Relaxed structures: GeSiC

One point defect at a time was put into GeSiC: Ge vacancy (site 1 of 4); Si-on-Ge antisite (site 4 of 4). The perfect cell has 48 atoms. Its lattice was held, and the atoms relaxed.

A neutral Ge vacancy (site 1 of 4) in GeSiC (P1), 48-atom cell, relaxed in r2SCAN:
47
Lattice="-2.1019 -6.7299 5.7242 -2.1013 6.7241 5.7177 -8.979 -1.6823 0.1701" pbc="T T T"
Ge -7.16 -1.252 0.738
Si -4.312 -0.017 1.31
C -6.998 -1.643 2.759
C -6.976 1.634 2.777
Si -1.315 -1.671 2.985
Si -1.303 1.674 2.984
C -3.833 -3.352 3.162
C -3.786 0 3.162
Ge -7.867 -3.337 3.49
Ge -5.04 -1.658 3.511
Ge -5.008 1.655 3.531
Ge -7.859 -0.004 3.57
C -2.307 -3.367 3.79
C -2.268 -0.004 3.754
C -2.278 3.364 3.761
C -2.224 -3.409 5.443
C -2.177 -0.022 5.449
C -2.197 3.395 5.438
Si -5.253 -5.204 5.844
Ge -7.941 -3.626 5.844
Si -5.138 -1.714 5.824
Ge -7.91 3.62 5.843
Ge -7.949 0.006 5.902
Si -5.087 1.691 5.877
Si -5.178 5.2 5.864
Si -3.042 -5.079 6.192
Si -2.943 -1.72 6.208
Si -2.876 1.684 6.217
Si -2.96 5.103 6.194
Ge -9.319 1.822 6.446
Ge -9.281 -5.486 6.467
Ge -9.311 -1.809 6.46
Si -5.96 -3.418 7.006
Si -5.95 -0.013 7.026
Si -5.928 3.417 7.006
C -9.114 -1.708 8.471
C -9.126 1.703 8.455
Si -3.398 -1.695 8.715
Si -3.464 1.681 8.779
C -5.917 -3.379 8.885
C -5.915 -0.008 8.892
Ge -10.018 0 9.104
Ge -9.95 -3.397 9.22
Ge -7.133 -1.691 9.273
Ge -7.145 1.682 9.252
C -4.383 -0.002 9.508
C -4.275 0.024 11.161

A neutral Ge vacancy (site 1 of 4) in GeSiC (P1), 48-atom cell, relaxed in PBEsol:
47
Lattice="-2.1151 -6.6732 5.7579 -2.1075 6.6736 5.7612 -8.9018 -1.6734 0.214" pbc="T T T"
Ge -7.113 -1.246 0.78
Si -4.378 -0.025 1.417
C -6.957 -1.638 2.793
C -6.949 1.628 2.803
Si -1.33 -1.666 3.026
Si -1.326 1.663 3.026
C -3.768 -3.312 3.193
C -3.759 -0.004 3.225
Ge -7.798 -3.328 3.515
Ge -5.023 -1.665 3.548
Ge -7.803 -0.006 3.612
Ge -5.01 1.651 3.562
C -2.293 -3.341 3.833
C -2.285 -0.001 3.822
C -2.282 3.331 3.828
C -2.255 -3.379 5.453
C -2.202 -0.013 5.466
C -2.23 3.368 5.461
Si -5.306 -5.272 5.804
Si -5.212 5.26 5.835
Ge -7.887 -3.603 5.883
Si -5.151 -1.727 5.865
Si -5.105 1.704 5.89
Ge -7.854 3.591 5.889
Ge -7.901 0.009 5.952
Si -3.073 -5.037 6.226
Si -2.946 -1.697 6.249
Si -2.982 5.066 6.241
Si -2.908 1.673 6.29
Ge -9.257 -5.438 6.545
Ge -9.276 -1.794 6.547
Ge -9.291 1.813 6.539
Si -5.909 -3.458 7.089
Si -5.918 -0.002 7.113
Si -5.876 3.451 7.085
C -9.064 -1.688 8.528
C -9.071 1.69 8.518
Si -3.425 -1.666 8.791
Si -3.368 1.676 8.858
C -5.88 -3.371 8.961
C -5.866 0.002 8.968
Ge -9.897 -3.349 9.283
Ge -7.118 -1.688 9.276
Ge -7.117 1.693 9.258
Ge -9.782 0.006 9.526
C -4.384 0.014 9.592
C -4.307 0.027 11.212

A neutral Si-on-Ge antisite (site 4 of 4) in GeSiC (P1), 48-atom cell, relaxed in r2SCAN:
48
Lattice="-2.1019 -6.7299 5.7242 -2.1013 6.7241 5.7177 -8.979 -1.6823 0.1701" pbc="T T T"
Ge -7.267 -1.67 0.768
Si -3.855 0.002 1.295
C -7.03 -1.691 2.758
C -7.028 1.685 2.758
Si -1.329 -1.687 2.996
Si -1.327 1.678 2.993
C -3.808 -3.37 3.169
C -3.821 -0.003 3.16
Ge -7.891 -3.378 3.521
Ge -5.041 -1.687 3.497
Ge -7.884 -0.003 3.514
Ge -5.041 1.682 3.498
C -2.276 -3.368 3.784
C -2.287 -0.004 3.775
C -2.284 3.361 3.779
C -2.205 -3.365 5.435
C -2.214 -0.001 5.427
C -2.212 3.359 5.429
Ge -7.896 -6.729 5.794
Si -5.135 -5.047 5.812
Si -5.135 -1.683 5.803
Si -5.131 1.679 5.806
Si -5.135 5.044 5.807
Ge -7.91 -3.356 5.87
Ge -7.896 -0.003 5.859
Ge -7.908 3.352 5.869
Si -2.955 -5.047 6.209
Si -2.957 -1.683 6.206
Si -2.953 1.679 6.211
Si -2.956 5.041 6.204
Ge -9.369 -5.058 6.491
Ge -9.387 -1.671 6.504
Ge -9.385 1.668 6.505
Si -5.94 -3.362 7.026
Si -5.932 -0.002 7.028
Si -5.937 3.358 7.024
C -9.171 -1.631 8.506
C -9.169 1.619 8.506
Si -3.427 -1.688 8.719
Si -3.38 1.675 8.733
C -5.917 -3.367 8.889
C -5.903 -0.004 8.891
Ge -9.991 -3.356 9.243
Ge -7.143 -1.674 9.226
Si -9.962 -0.004 9.201
Ge -7.14 1.667 9.225
C -4.373 -0.008 9.505
C -4.306 -0.007 11.156

A neutral Si-on-Ge antisite (site 4 of 4) in GeSiC (P1), 48-atom cell, relaxed in PBEsol:
48
Lattice="-2.1151 -6.6732 5.7579 -2.1075 6.6736 5.7612 -8.9018 -1.6734 0.214" pbc="T T T"
Ge -7.202 -1.662 0.791
Si -3.773 -0.005 1.383
C -6.986 -1.677 2.775
C -6.983 1.675 2.778
Si -1.389 -1.664 3.013
Si -1.388 1.675 3.013
C -3.796 -3.343 3.247
C -3.808 0 3.242
Ge -7.861 -3.35 3.535
Ge -5.031 -1.676 3.531
Ge -7.853 -0.002 3.528
Ge -5.031 1.668 3.538
C -2.309 0.002 3.846
C -2.298 -3.337 3.851
C -2.304 3.34 3.857
C -2.212 -3.335 5.449
C -2.223 0.003 5.443
C -2.219 3.334 5.451
Ge -7.782 -6.676 5.828
Si -5.145 -1.676 5.845
Si -5.147 -5.009 5.854
Ge -7.788 -3.321 5.906
Ge -7.77 -0.007 5.896
Si -5.142 1.66 5.854
Ge -7.79 3.317 5.908
Si -5.142 5 5.857
Si -2.954 -5.005 6.241
Si -2.953 -1.67 6.24
Si -2.95 5.002 6.245
Si -2.951 1.666 6.254
Ge -9.314 -5.015 6.549
Ge -9.337 -1.656 6.568
Ge -9.332 1.644 6.571
Si -5.862 -3.339 7.155
Si -5.851 -0.011 7.158
Si -5.862 3.327 7.153
C -9.136 -1.614 8.563
C -9.132 1.613 8.565
Si -3.499 -1.663 8.776
Si -3.439 1.672 8.8
C -5.917 -3.335 9.011
C -5.9 0.002 9.014
Ge -9.972 -3.326 9.295
Ge -7.147 -1.658 9.302
Si -9.936 -0.001 9.258
Ge -7.141 1.656 9.303
C -4.404 0.002 9.616
C -4.323 -0.001 11.213
